Relaxed structures: InGaAlSb3

Films of InGaAlSb3 with (010) faces were cut to different thicknesses. Each has the bulk's composition, and bare surfaces. Indices refer to the conventional cell of the ordered crystal (Cm). The in-plane lattice was held at the bulk's, and all atoms relaxed.

InGaAlSb3 (Cm), relaxed in PBEsol (VASP):
{"group": "Cm", "cell": {"a": 7.669, "b": 13.29, "c": 7.673, "beta": 109.33}, "sites": [["Al", "2a", 0.3318, 0, 0.0027], ["Al", "2a", 0.332, 0.5, 0.5035], ["Ga", "4b", 0.3318, 0.3356, 0.0022], ["In", "4b", 0.3329, 0.1678, 0.5042], ["Sb", "2a", 0.4562, 0.5, 0.8758], ["Sb", "2a", 0.4664, 0, 0.3706], ["Sb", "4b", 0.4485, 0.3405, 0.3677], ["Sb", "4b", 0.4619, 0.1685, 0.8919]]}

The (010) surface of InGaAlSb3 (Cm), 6.6 Å film, relaxed in PBEsol (VASP):
12
Lattice="7.6733 -0.0006 0 -2.5382 7.2367 0 0 0 17.4784" pbc="T T F"
Sb 3.822 2.874 6.293
Sb -1.421 6.301 6.293
In 3.609 0.161 6.94
Ga 6.17 3.784 7.07
Sb 0.206 2.573 8.739
Al 2.807 3.452 8.739
Sb 2.833 6.148 8.739
Al -2.304 7.065 8.739
Ga 6.17 3.784 10.408
In 3.609 0.161 10.538
Sb 3.822 2.874 11.185
Sb -1.421 6.301 11.185

The (010) surface of InGaAlSb3 (Cm), 13.3 Å film, relaxed in PBEsol (VASP):
24
Lattice="7.6733 -0.0006 0 -2.5382 7.2367 0 0 0 24.1238" pbc="T T F"
Sb 3.808 2.894 6.213
Sb -1.475 6.336 6.353
In 3.504 0.253 7.079
Ga 6.067 3.841 7.188
Al 2.655 3.563 8.541
Al -2.462 7.179 8.698
Sb 0.112 2.656 8.81
Sb 2.725 6.213 8.805
Sb 3.942 2.742 10.744
Ga -1.219 3.585 10.965
Sb -1.311 6.261 10.96
In 1.345 7.193 11.063
In 2.614 3.574 13.061
Sb -0.042 2.643 13.164
Ga -2.488 7.204 13.159
Sb 2.673 6.36 13.38
Sb 3.994 2.595 15.319
Sb -1.157 6.274 15.314
Al -1.193 3.561 15.426
Al 1.386 7.182 15.583
Ga 7.336 0.222 16.936
In 2.235 3.871 17.044
Sb -0.206 2.718 17.771
Sb 2.539 6.512 17.911

The (010) surface of InGaAlSb3 (Cm), 19.9 Å film, relaxed in PBEsol (VASP):
36
Lattice="7.6733 -0.0006 0 -2.5382 7.2367 0 0 0 30.7692" pbc="T T F"
Sb 3.783 2.923 6.218
Sb -1.505 6.357 6.363
In 3.484 0.273 7.04
Ga 6.046 3.859 7.192
Al 2.635 3.575 8.557
Sb 2.71 6.229 8.748
Al -2.477 7.196 8.72
Sb 0.087 2.675 8.824
Sb 3.908 2.766 10.773
Ga -1.251 3.607 10.976
Sb -1.34 6.283 10.993
In 1.314 7.212 10.979
In 2.588 3.589 13.109
Sb -0.063 2.656 13.171
Ga -2.515 7.221 13.207
Sb 2.655 6.373 13.274
Sb 3.929 2.638 15.385
Al -1.261 3.608 15.385
Sb -1.231 6.321 15.385
Al 1.305 7.226 15.385
Sb 2.655 6.373 17.495
Sb -0.063 2.656 17.598
Ga -2.515 7.221 17.562
In 2.588 3.589 17.66
Ga -1.251 3.607 19.793
Sb -1.34 6.283 19.776
In 1.314 7.212 19.79
Sb 3.908 2.766 19.996
Sb 0.087 2.675 21.945
Sb 2.71 6.229 22.021
Al -2.477 7.196 22.049
Al 2.635 3.575 22.212
Ga 6.046 3.859 23.577
In 3.484 0.273 23.729
Sb -1.505 6.357 24.406
Sb 3.783 2.923 24.551
